Relaxed structures: Ti2WAl

In Ti2WAl, every Ti atom was replaced by Zr, Nb, Mo or Ta. Each began in the structure of Ti2WAl, and the atoms and the lattice relaxed within its symmetry.

Ti2WAl (P4/mmm), relaxed in PBEsol (VASP):
{"group": "P4/mmm", "cell": {"a": 3.227, "c": 6.051}, "sites": [["Al", "1d", 0.5, 0.5, 0.5], ["Ti", "2g", 0, 0, 0.2369], ["W", "1c", 0.5, 0.5, 0]]}

Ti2WAl (P4/mmm), relaxed in optPBE-vdW (VASP):
{"group": "P4/mmm", "cell": {"a": 3.268, "c": 6.111}, "sites": [["Al", "1d", 0.5, 0.5, 0.5], ["Ti", "2g", 0, 0, 0.2375], ["W", "1c", 0.5, 0.5, 0]]}

Ti2WAl (P4/mmm), relaxed in LDA (Quantum ESPRESSO):
{"group": "P4/mmm", "cell": {"a": 3.2, "c": 5.987}, "sites": [["Al", "1d", 0.5, 0.5, 0.5], ["Ti", "2g", 0, 0, 0.2372], ["W", "1c", 0.5, 0.5, 0]]}

Ti2WAl (P4/mmm), relaxed in SCAN (VASP):
{"group": "P4/mmm", "cell": {"a": 3.239, "c": 6.054}, "sites": [["Al", "1d", 0.5, 0.5, 0.5], ["Ti", "2g", 0, 0, 0.2356], ["W", "1c", 0.5, 0.5, 0]]}

Ti2WAl (P4/mmm), relaxed in HSE06 (VASP):
{"group": "P4/mmm", "cell": {"a": 3.243, "c": 6.078}, "sites": [["Al", "1d", 0.5, 0.5, 0.5], ["Ti", "2g", 0, 0, 0.235], ["W", "1c", 0.5, 0.5, 0]]}

Zr2WAl (P4/mmm), relaxed in PBEsol (VASP):
{"group": "P4/mmm", "cell": {"a": 3.418, "c": 6.384}, "sites": [["Al", "1d", 0.5, 0.5, 0.5], ["W", "1c", 0.5, 0.5, 0], ["Zr", "2g", 0, 0, 0.24]]}

Zr2WAl (P4/mmm), relaxed in optPBE-vdW (VASP):
{"group": "P4/mmm", "cell": {"a": 3.462, "c": 6.461}, "sites": [["Al", "1d", 0.5, 0.5, 0.5], ["W", "1c", 0.5, 0.5, 0], ["Zr", "2g", 0, 0, 0.2403]]}

Zr2WAl (P4/mmm), relaxed in SCAN (VASP):
{"group": "P4/mmm", "cell": {"a": 3.431, "c": 6.431}, "sites": [["Al", "1d", 0.5, 0.5, 0.5], ["W", "1c", 0.5, 0.5, 0], ["Zr", "2g", 0, 0, 0.2379]]}

Nb2WAl (P4/mmm), relaxed in PBEsol (VASP):
{"group": "P4/mmm", "cell": {"a": 3.306, "c": 6.057}, "sites": [["Al", "1d", 0.5, 0.5, 0.5], ["Nb", "2g", 0, 0, 0.2451], ["W", "1c", 0.5, 0.5, 0]]}

Nb2WAl (P4/mmm), relaxed in optPBE-vdW (VASP):
{"group": "P4/mmm", "cell": {"a": 3.353, "c": 6.093}, "sites": [["Al", "1d", 0.5, 0.5, 0.5], ["Nb", "2g", 0, 0, 0.2465], ["W", "1c", 0.5, 0.5, 0]]}

Nb2WAl (P4/mmm), relaxed in SCAN (VASP):
{"group": "P4/mmm", "cell": {"a": 3.335, "c": 6.047}, "sites": [["Al", "1d", 0.5, 0.5, 0.5], ["Nb", "2g", 0, 0, 0.2454], ["W", "1c", 0.5, 0.5, 0]]}

Mo2WAl (P4/mmm), relaxed in r2SCAN (VASP):
{"group": "P4/mmm", "cell": {"a": 3.274, "c": 5.784}, "sites": [["Al", "1d", 0.5, 0.5, 0.5], ["Mo", "2g", 0, 0, 0.2566], ["W", "1c", 0.5, 0.5, 0]]}

Mo2WAl (P4/mmm), relaxed in PBEsol (VASP):
{"group": "P4/mmm", "cell": {"a": 3.242, "c": 5.804}, "sites": [["Al", "1d", 0.5, 0.5, 0.5], ["Mo", "2g", 0, 0, 0.2538], ["W", "1c", 0.5, 0.5, 0]]}

Mo2WAl (P4/mmm), relaxed in optPBE-vdW (VASP):
{"group": "P4/mmm", "cell": {"a": 3.291, "c": 5.828}, "sites": [["Al", "1d", 0.5, 0.5, 0.5], ["Mo", "2g", 0, 0, 0.2558], ["W", "1c", 0.5, 0.5, 0]]}

Mo2WAl (P4/mmm), relaxed in SCAN (VASP):
{"group": "P4/mmm", "cell": {"a": 3.256, "c": 5.758}, "sites": [["Al", "1d", 0.5, 0.5, 0.5], ["Mo", "2g", 0, 0, 0.2544], ["W", "1c", 0.5, 0.5, 0]]}

Ta2WAl (P4/mmm), relaxed in PBEsol (VASP):
{"group": "P4/mmm", "cell": {"a": 3.315, "c": 6.027}, "sites": [["Al", "1d", 0.5, 0.5, 0.5], ["Ta", "2g", 0, 0, 0.2463], ["W", "1c", 0.5, 0.5, 0]]}

Ta2WAl (P4/mmm), relaxed in optPBE-vdW (VASP):
{"group": "P4/mmm", "cell": {"a": 3.359, "c": 6.068}, "sites": [["Al", "1d", 0.5, 0.5, 0.5], ["Ta", "2g", 0, 0, 0.2475], ["W", "1c", 0.5, 0.5, 0]]}

Ta2WAl (P4/mmm), relaxed in LDA (Quantum ESPRESSO):
{"group": "P4/mmm", "cell": {"a": 3.29, "c": 5.978}, "sites": [["Al", "1d", 0.5, 0.5, 0.5], ["Ta", "2g", 0, 0, 0.2466], ["W", "1c", 0.5, 0.5, 0]]}

Ta2WAl (P4/mmm), relaxed in SCAN (VASP):
{"group": "P4/mmm", "cell": {"a": 3.314, "c": 5.988}, "sites": [["Al", "1d", 0.5, 0.5, 0.5], ["Ta", "2g", 0, 0, 0.2453], ["W", "1c", 0.5, 0.5, 0]]}

Ta2WAl (P4/mmm), relaxed in HSE06 (VASP):
{"group": "P4/mmm", "cell": {"a": 3.333, "c": 6.011}, "sites": [["Al", "1d", 0.5, 0.5, 0.5], ["Ta", "2g", 0, 0, 0.2459], ["W", "1c", 0.5, 0.5, 0]]}

Zr2WAl (P4/mmm), held on the lattice of Ti2WAl, relaxed in r2SCAN (VASP):
{"group": "P4/mmm", "cell": {"a": 3.253, "c": 6.097}, "sites": [["Al", "1d", 0.5, 0.5, 0.5], ["W", "1c", 0.5, 0.5, 0], ["Zr", "2g", 0, 0, 0.247]]}

Zr2WAl (P4/mmm), held on the lattice of Ti2WAl, relaxed in PBEsol (VASP):
{"group": "P4/mmm", "cell": {"a": 3.227, "c": 6.051}, "sites": [["Al", "1d", 0.5, 0.5, 0.5], ["W", "1c", 0.5, 0.5, 0], ["Zr", "2g", 0, 0, 0.2473]]}

Zr2WAl (P4/mmm), held on the lattice of Ti2WAl, relaxed in optPBE-vdW (VASP):
{"group": "P4/mmm", "cell": {"a": 3.268, "c": 6.111}, "sites": [["Al", "1d", 0.5, 0.5, 0.5], ["W", "1c", 0.5, 0.5, 0], ["Zr", "2g", 0, 0, 0.2478]]}

Zr2WAl (P4/mmm), held on the lattice of Ti2WAl, relaxed in SCAN (VASP):
{"group": "P4/mmm", "cell": {"a": 3.236, "c": 6.077}, "sites": [["Al", "1d", 0.5, 0.5, 0.5], ["W", "1c", 0.5, 0.5, 0], ["Zr", "2g", 0, 0, 0.2459]]}
